Relaxed structures: Ge3N4

One point defect at a time was put into Ge3N4: N vacancy (site 3 of 4); N interstitial. The perfect cell has 28 atoms. Its lattice was held, and the atoms relaxed.

A neutral N interstitial in Ge3N4 (P31c), 28-atom cell, spin-polarized, relaxed in PBE (VASP):
29
Lattice="0 0 6.0011 8.297 0 0 -4.1485 7.1854 0" pbc="T T T"
N -1.075 6.892 0.046
N -1.273 2.739 0.055
N 2.369 4.761 0.076
N 0.036 0.011 0.191
Ge 0.341 1.837 0.207
Ge -2.708 5.985 0.156
Ge 2.43 6.6 0.185
N 4.124 2.448 0.867
Ge 3.915 0.677 1.4
Ge 5.785 3.087 1.38
Ge 2.72 3.546 1.425
N 5.663 0.063 1.633
N 5.422 4.892 1.622
N 1.255 2.413 1.685
N 6.357 2.418 3.019
Ge 6.581 0.589 3.147
N 3.15 0.903 3.08
N 2.949 4.433 3.054
N 0.055 0.029 3.179
Ge 1.378 1.338 3.183
Ge 4.551 5.386 3.178
N -0.461 5.533 3.334
N 0.019 4.45 3.905
Ge -1.547 3.527 4.421
Ge -0.249 7.023 4.377
Ge 1.793 4.079 4.466
N 5.718 0.02 4.669
N 5.463 4.847 4.69
N 1.365 2.289 4.75
